Relaxed structures: Fe2O3

In Fe2O3, one Fe atom in 16 was replaced by Al, Sb or Te. All runs used one cell of 40 atoms, in which the atoms and the lattice relaxed.

Al substituting for Fe in Fe2O3 (R-3c), 1 in 16, spin-polarized, relaxed in PBEsol (doubtful):
{"group": "R3", "cell": {"a": 9.406, "c": 13.187}, "sites": [["Al", "3a", 0, 0, 0.648], ["Fe", "3a", 0, 0, 0.1573], ["Fe", "3a", 0, 0, 0.3473], ["Fe", "3a", 0, 0, 0.8441], ["Fe", "9b", 0.002, 0.501, 0.6558], ["Fe", "9b", 0.0035, 0.5017, 0.8455], ["Fe", "9b", 0.1682, 0.8305, 0.4878], ["Fe", "9b", 0.1684, 0.8311, 0.6784], ["O", "9b", 0.0013, 0.343, 0.751], ["O", "9b", 0.0093, 0.8344, 0.0849], ["O", "9b", 0.0102, 0.6749, 0.5825], ["O", "9b", 0.0131, 0.1793, 0.5824], ["O", "9b", 0.1551, 0.155, 0.7455], ["O", "9b", 0.1572, 0.0005, 0.253], ["O", "9b", 0.1654, 0.677, 0.0849], ["O", "9b", 0.1678, 0.4928, 0.5828]]}

Al substituting for Fe in Fe2O3 (R-3c), 1 in 16, spin-polarized, relaxed in r2SCAN+rVV10 (doubtful):
{"group": "R3", "cell": {"a": 10.133, "c": 13.676}, "sites": [["Al", "3a", 0, 0, 0.6498], ["Fe", "3a", 0, 0, 0.1444], ["Fe", "3a", 0, 0, 0.3549], ["Fe", "3a", 0, 0, 0.8565], ["Fe", "9b", 0.0017, 0.5009, 0.3552], ["Fe", "9b", 0.1656, 0.8315, 0.4779], ["Fe", "9b", 0.1665, 0.833, 0.979], ["Fe", "9b", 0.1669, 0.3383, 0.1907], ["O", "9b", 0.0012, 0.154, 0.2503], ["O", "9b", 0.0129, 0.8322, 0.083], ["O", "9b", 0.0135, 0.1707, 0.5854], ["O", "9b", 0.0142, 0.3336, 0.0844], ["O", "9b", 0.0152, 0.6804, 0.5819], ["O", "9b", 0.1495, 0.1456, 0.7453], ["O", "9b", 0.1656, 0.4842, 0.5825], ["O", "9b", 0.166, 0.6806, 0.0827]]}

Sb substituting for Fe in Fe2O3 (R-3c), 1 in 16, spin-polarized, relaxed in r2SCAN:
{"group": "R3", "cell": {"a": 10.225, "c": 13.841}, "sites": [["Fe", "3a", 0, 0, 0.1493], ["Fe", "3a", 0, 0, 0.3548], ["Fe", "3a", 0, 0, 0.8663], ["Fe", "9b", 0.0032, 0.5046, 0.8519], ["Fe", "9b", 0.1664, 0.8327, 0.4777], ["Fe", "9b", 0.168, 0.8297, 0.9794], ["Fe", "9b", 0.1712, 0.3465, 0.6883], ["O", "9b", 0.0021, 0.154, 0.2505], ["O", "9b", 0.0033, 0.8514, 0.746], ["O", "9b", 0.0101, 0.1743, 0.5837], ["O", "9b", 0.014, 0.3343, 0.0841], ["O", "9b", 0.0158, 0.8362, 0.0834], ["O", "9b", 0.0175, 0.6821, 0.5816], ["O", "9b", 0.1636, 0.484, 0.583], ["O", "9b", 0.1653, 0.6789, 0.0833], ["Sb", "3a", 0, 0, 0.6508]]}

Sb substituting for Fe in Fe2O3 (R-3c), 1 in 16, spin-polarized, relaxed in PBEsol (doubtful):
{"group": "R3", "cell": {"a": 9.562, "c": 13.267}, "sites": [["Fe", "3a", 0, 0, 0.156], ["Fe", "3a", 0, 0, 0.3485], ["Fe", "3a", 0, 0, 0.8567], ["Fe", "9b", 0.0093, 0.508, 0.8431], ["Fe", "9b", 0.1686, 0.8301, 0.9895], ["Fe", "9b", 0.1698, 0.3409, 0.4873], ["Fe", "9b", 0.172, 0.3449, 0.6775], ["O", "9b", 0.0004, 0.1538, 0.2524], ["O", "9b", 0.0021, 0.3453, 0.7514], ["O", "9b", 0.0061, 0.8407, 0.7456], ["O", "9b", 0.0105, 0.8369, 0.0829], ["O", "9b", 0.0111, 0.1913, 0.5802], ["O", "9b", 0.0119, 0.6743, 0.5815], ["O", "9b", 0.1594, 0.4882, 0.5861], ["O", "9b", 0.1633, 0.6751, 0.0866], ["Sb", "3a", 0, 0, 0.6465]]}

Sb substituting for Fe in Fe2O3 (R-3c), 1 in 16, spin-polarized, relaxed in r2SCAN+rVV10:
{"group": "R3", "cell": {"a": 10.207, "c": 13.791}, "sites": [["Fe", "3a", 0, 0, 0.1494], ["Fe", "3a", 0, 0, 0.3551], ["Fe", "3a", 0, 0, 0.8663], ["Fe", "9b", 0.0031, 0.5043, 0.8522], ["Fe", "9b", 0.1662, 0.8322, 0.4777], ["Fe", "9b", 0.1678, 0.8295, 0.979], ["Fe", "9b", 0.171, 0.3466, 0.6884], ["O", "9b", 0.0021, 0.154, 0.2505], ["O", "9b", 0.0035, 0.8514, 0.7463], ["O", "9b", 0.0101, 0.1744, 0.5837], ["O", "9b", 0.0142, 0.3346, 0.0841], ["O", "9b", 0.016, 0.8364, 0.0832], ["O", "9b", 0.0173, 0.6822, 0.5818], ["O", "9b", 0.1632, 0.4836, 0.5828], ["O", "9b", 0.1653, 0.679, 0.0832], ["Sb", "3a", 0, 0, 0.6507]]}

Te substituting for Fe in Fe2O3 (R-3c), 1 in 16, spin-polarized, relaxed in r2SCAN:
{"group": "R3", "cell": {"a": 10.232, "c": 13.862}, "sites": [["Fe", "3a", 0, 0, 0.1497], ["Fe", "3a", 0, 0, 0.3544], ["Fe", "3a", 0, 0, 0.8695], ["Fe", "9b", 0.0039, 0.5061, 0.8505], ["Fe", "9b", 0.1666, 0.8328, 0.4773], ["Fe", "9b", 0.1684, 0.829, 0.9785], ["Fe", "9b", 0.1715, 0.3493, 0.6869], ["O", "9b", 0.0031, 0.1548, 0.2499], ["O", "9b", 0.0043, 0.8534, 0.7443], ["O", "9b", 0.0083, 0.1693, 0.5845], ["O", "9b", 0.0145, 0.335, 0.0836], ["O", "9b", 0.0159, 0.8368, 0.0824], ["O", "9b", 0.0188, 0.6827, 0.5807], ["O", "9b", 0.1618, 0.4831, 0.5818], ["O", "9b", 0.1652, 0.6786, 0.0828], ["Te", "3a", 0, 0, 0.6528]]}

Te substituting for Fe in Fe2O3 (R-3c), 1 in 16, spin-polarized, relaxed in PBEsol (doubtful):
{"group": "R3", "cell": {"a": 9.685, "c": 13.665}, "sites": [["Fe", "3a", 0, 0, 0.1635], ["Fe", "3a", 0, 0, 0.3439], ["Fe", "3a", 0, 0, 0.8456], ["Fe", "9b", 0.0018, 0.5028, 0.6566], ["Fe", "9b", 0.0064, 0.5048, 0.8427], ["Fe", "9b", 0.1647, 0.8254, 0.4823], ["Fe", "9b", 0.1783, 0.36, 0.6779], ["O", "9b", 0, 0.6636, 0.2501], ["O", "9b", 0.0004, 0.3513, 0.7503], ["O", "9b", 0.0033, 0.1868, 0.5807], ["O", "9b", 0.0042, 0.1665, 0.915], ["O", "9b", 0.0124, 0.8537, 0.7476], ["O", "9b", 0.0162, 0.8418, 0.0892], ["O", "9b", 0.1565, 0.0011, 0.2523], ["O", "9b", 0.1701, 0.6823, 0.0815], ["Te", "3a", 0, 0, 0.6441]]}

Te substituting for Fe in Fe2O3 (R-3c), 1 in 16, spin-polarized, relaxed in r2SCAN+rVV10:
{"group": "R3", "cell": {"a": 10.213, "c": 13.808}, "sites": [["Fe", "3a", 0, 0, 0.1496], ["Fe", "3a", 0, 0, 0.3544], ["Fe", "3a", 0, 0, 0.8697], ["Fe", "9b", 0.0039, 0.5058, 0.8506], ["Fe", "9b", 0.1665, 0.8326, 0.4772], ["Fe", "9b", 0.1682, 0.8289, 0.9785], ["Fe", "9b", 0.1714, 0.3492, 0.6869], ["O", "9b", 0.0032, 0.1548, 0.25], ["O", "9b", 0.0044, 0.8534, 0.7445], ["O", "9b", 0.0085, 0.1696, 0.5845], ["O", "9b", 0.0145, 0.335, 0.0835], ["O", "9b", 0.0161, 0.837, 0.0822], ["O", "9b", 0.0187, 0.6828, 0.5808], ["O", "9b", 0.1614, 0.4828, 0.5816], ["O", "9b", 0.1653, 0.6788, 0.0829], ["Te", "3a", 0, 0, 0.6526]]}
